Relaxed structures: Fe5Rh

The outermost plane of Fe on both faces of a (100) film of Fe5Rh was replaced by Ni, Cu or Os. The film has 18 atoms in its cell. They relaxed, at the in-plane lattice that an earlier step gave it.

A (100) film of Fe5Rh, about 13 Å thick, spin-polarized, relaxed in PBEsol:
18
Lattice="2.8482 0 0 0 5.7217 0 0 0 24.5573" pbc="T T F"
Fe 0 3.06 6.561
Fe 0 5.534 6.56
Rh 1.424 1.431 7.88
Fe 1.424 4.299 8.025
Fe 0 2.88 9.43
Fe 0 5.715 9.446
Fe 1.424 1.479 10.81
Fe 1.424 4.254 10.821
Rh 0 0.006 12.279
Fe 0 2.867 12.279
Fe 1.424 1.479 13.736
Fe 1.424 4.254 13.747
Fe 0 0.018 15.111
Fe 0 2.854 15.127
Fe 1.424 1.434 16.532
Rh 1.424 4.302 16.677
Fe 0 0.199 17.997
Fe 0 2.674 17.996

A (100) film of Fe5Rh, about 13 Å thick, with Ni for the outermost Fe, spin-polarized, relaxed in PBEsol:
18
Lattice="2.8482 0 0 0 5.7217 0 0 0 24.4373" pbc="T T F"
Ni 0 3.056 6.599
Ni 0 5.542 6.581
Rh 1.424 1.429 7.871
Fe 1.424 4.313 7.971
Fe 0 2.891 9.366
Fe 0 5.709 9.395
Fe 1.424 1.485 10.74
Fe 1.424 4.25 10.762
Rh 0 0.006 12.219
Fe 0 2.867 12.219
Fe 1.424 1.484 13.675
Fe 1.424 4.248 13.697
Fe 0 0.025 15.042
Fe 0 2.842 15.072
Fe 1.424 1.42 16.467
Rh 1.424 4.304 16.566
Ni 0 2.677 17.838
Ni 0 0.191 17.857

A (100) film of Fe5Rh, about 13 Å thick, with Cu for the outermost Fe, spin-polarized, relaxed in PBEsol:
18
Lattice="2.8482 0 0 0 5.7217 0 0 0 24.4373" pbc="T T F"
Cu 0 5.567 6.377
Cu 0 3.007 6.553
Rh 1.424 1.356 7.886
Fe 1.424 4.385 8.007
Fe 0 2.884 9.31
Fe 0 5.707 9.427
Fe 1.424 1.498 10.742
Fe 1.424 4.236 10.763
Rh 0 0.006 12.219
Fe 0 2.867 12.219
Fe 1.424 1.497 13.674
Fe 1.424 4.235 13.696
Fe 0 0.026 15.01
Fe 0 2.849 15.127
Fe 1.424 1.348 16.43
Rh 1.424 4.377 16.552
Cu 0 2.727 17.884
Cu 0 0.166 18.06

A (100) film of Fe5Rh, about 13 Å thick, with Os for the outermost Fe, spin-polarized, relaxed in PBEsol:
18
Lattice="2.8482 0 0 0 5.7217 0 0 0 24.4373" pbc="T T F"
Os 0 5.473 6.315
Os 0 3.077 6.419
Rh 1.424 1.375 7.784
Fe 1.424 4.35 7.994
Fe 0 2.893 9.349
Fe 0 5.697 9.435
Fe 1.424 1.487 10.728
Fe 1.424 4.242 10.771
Rh 0 0.006 12.219
Fe 0 2.867 12.219
Fe 1.424 1.491 13.666
Fe 1.424 4.246 13.71
Fe 0 0.036 15.002
Fe 0 2.84 15.088
Fe 1.424 1.384 16.443
Rh 1.424 4.358 16.654
Os 0 2.656 18.018
Os 0 0.261 18.123
